NiBiTe (Pmn21)

The starting structure is a calculated one from the Open Quantum Materials Database.

Method
r2SCAN: meta-GGA DFT, gave the structure
HSE06: hybrid DFT, relaxed for itself
PBEsol: plane-wave DFT, relaxed for itself
SevenNet-0: machine-learned potential, relaxed for itself

Computing times, on virtual CPUs of a shared AMD EPYC server
Method | k-points | One run
r2SCAN | 9×7×6 | 89 s on 1 CPU
PBEsol | 9×7×6 | 55 s on 1 CPU
r2SCAN+rVV10 | 9×7×6 | 57 s on 1 CPU
HSE06 | 7×6×5 | 87 s on 4 CPUs
SevenNet-0 | n/a | under 1 s on 1 CPU
PBEsol+DMFT (w2dynamics) | 10×6×6 | not given
One run is the wall time to compute the 6-atom cell from scratch, at fixed geometry with those k-points, plus any analysis of its bands, orbitals and charges, which differs between methods. DMFT's k-points and times are for primitive cells, which can have fewer atoms, and one run covers its bands and all the iterations of its loop.

The properties listed below are for a state with no moment on Ni. HSE06 tends to make a metal's bands too wide and its moments too large, so a GGA is often nearer to measurement. The density of states is a broadened average over interpolated bands, and can be 20% or more from the value at the Fermi level itself.

Structure
The crystal is orthorhombic (Pmn21). Its primitive cell in POSCAR format:
NiBiTe
1.0
3.9985 0 0
0 5.4254 0
0 0 6.4539
Ni Te Bi
2 2 2
Direct
0 0.2691 0.359
0.5 0.7309 0.859
0 0.4701 0.7201
0.5 0.5299 0.2201
0 0.02 0.9997
0.5 0.98 0.4997

Stability
At 0 K, r2SCAN finds no imaginary vibration at the zone centre.

Properties
Property | Method and value
Formation energy (eV/atom) | r2SCAN gives −0.156, HSE06 gives −0.218, PBEsol gives −0.194, SevenNet-0 gives −0.167
Volume per atom (Å³) | r2SCAN gives 23.33, HSE06 gives 22.94, PBEsol gives 22.61, SevenNet-0 gives 23.52
Bulk modulus (GPa) | PBEsol gives 87, SevenNet-0 gives 71
Density of states at E_F (states/eV per atom) | r2SCAN gives 0.59, HSE06 gives 0.44, PBEsol gives 0.59
Shear modulus (GPa) | PBEsol gives 36, SevenNet-0 gives 11
Debye temperature from elasticity (K) | PBEsol gives 228, SevenNet-0 gives 128
Highest phonon at Γ (cm⁻¹) | r2SCAN gives 199, PBEsol gives 210, SevenNet-0 gives 163

It has no band gap in r2SCAN. It has none in HSE06 either. Dynamical mean-field theory (PBEsol+DMFT in w2dynamics; U = 8.5 eV and J = 0.93 eV on Ni d; a static U of 2 eV on Te p) describes the paramagnet at 600 K. Such results depend on U and J, and some true Mott insulators stay metals. The paramagnet is a Fermi liquid. It has a mass enhancement of 1.2 and no large unscreened d moment.